Relaxed structures: W2S3Se

One point defect at a time was put into W2S3Se: S vacancy (site 2 of 3); W-on-Se antisite; H interstitial. The perfect cell has 24 atoms. Its lattice was held, and the atoms relaxed.

A neutral S vacancy (site 2 of 3) in W2S3Se (P3m1), 24-atom cell, relaxed in rev-vdW-DF2 (VASP):
{"group": "P3m1", "cell": {"a": 6.404, "c": 12.578}, "sites": [["S", "1b", "1/3", "2/3", 0.6292], ["S", "1b", "1/3", "2/3", 0.8784], ["S", "3d", 0.0008, 0.5004, 0.119], ["S", "3d", 0.3327, 0.1664, 0.8783], ["S", "3d", 0.3336, 0.1668, 0.6291], ["Se", "1a", 0, 0, 0.3825], ["Se", "3d", 0.5024, 0.0047, 0.3776], ["W", "1a", 0, 0, 0.7534], ["W", "1b", "1/3", "2/3", 0.2409], ["W", "3d", 0, 0.5, 0.7538], ["W", "3d", 0.3222, 0.1611, 0.242]]}

A neutral H interstitial in W2S3Se (P3m1), 24-atom cell, relaxed in rev-vdW-DF2 (VASP):
{"group": "P3m1", "cell": {"a": 6.404, "c": 12.578}, "sites": [["H", "1a", 0, 0, 0.748], ["S", "1b", "1/3", "2/3", 0.1135], ["S", "1c", "2/3", "1/3", 0.6169], ["S", "1c", "2/3", "1/3", 0.8784], ["S", "3d", 0.1678, 0.3356, 0.8729], ["S", "3d", 0.1679, 0.3358, 0.6226], ["S", "3d", 0.3334, 0.1667, 0.1136], ["Se", "1b", "1/3", "2/3", 0.3753], ["Se", "3d", 0.3333, 0.1666, 0.3752], ["W", "1b", "1/3", "2/3", 0.7478], ["W", "1c", "2/3", "1/3", 0.2374], ["W", "3d", 0.1668, 0.3335, 0.2372], ["W", "3d", 0.3487, 0.1743, 0.7477]]}
